Relaxed structures: Nb

The crystal structure of Nb was changed from bcc to fcc or hcp. The composition was held, and the atoms and the lattice relaxed within each structure's symmetry.

Nb (Im-3m), relaxed in RPBE (GPAW):
{"group": "Im-3m", "cell": {"a": 3.322}, "sites": [["Nb", "2a", 0, 0, 0]]}

Nb (Fm-3m), unstable to distortion according to a learned potential, relaxed in PBE (Quantum ESPRESSO):
{"group": "Fm-3m", "cell": {"a": 4.215}, "sites": [["Nb", "4a", 0, 0, 0]]}

Nb (Fm-3m), unstable to distortion according to a learned potential, relaxed in RPBE (GPAW):
{"group": "Fm-3m", "cell": {"a": 4.234}, "sites": [["Nb", "4a", 0, 0, 0]]}

Nb (P63/mmc), unstable to distortion according to a learned potential, relaxed in PBE (Quantum ESPRESSO):
{"group": "P6_3/mmc", "cell": {"a": 2.868, "c": 5.229}, "sites": [["Nb", "2c", "1/3", "2/3", 0.25]]}

Nb (P63/mmc), unstable to distortion according to a learned potential, relaxed in RPBE (GPAW):
{"group": "P6_3/mmc", "cell": {"a": 2.883, "c": 5.247}, "sites": [["Nb", "2c", "1/3", "2/3", 0.25]]}
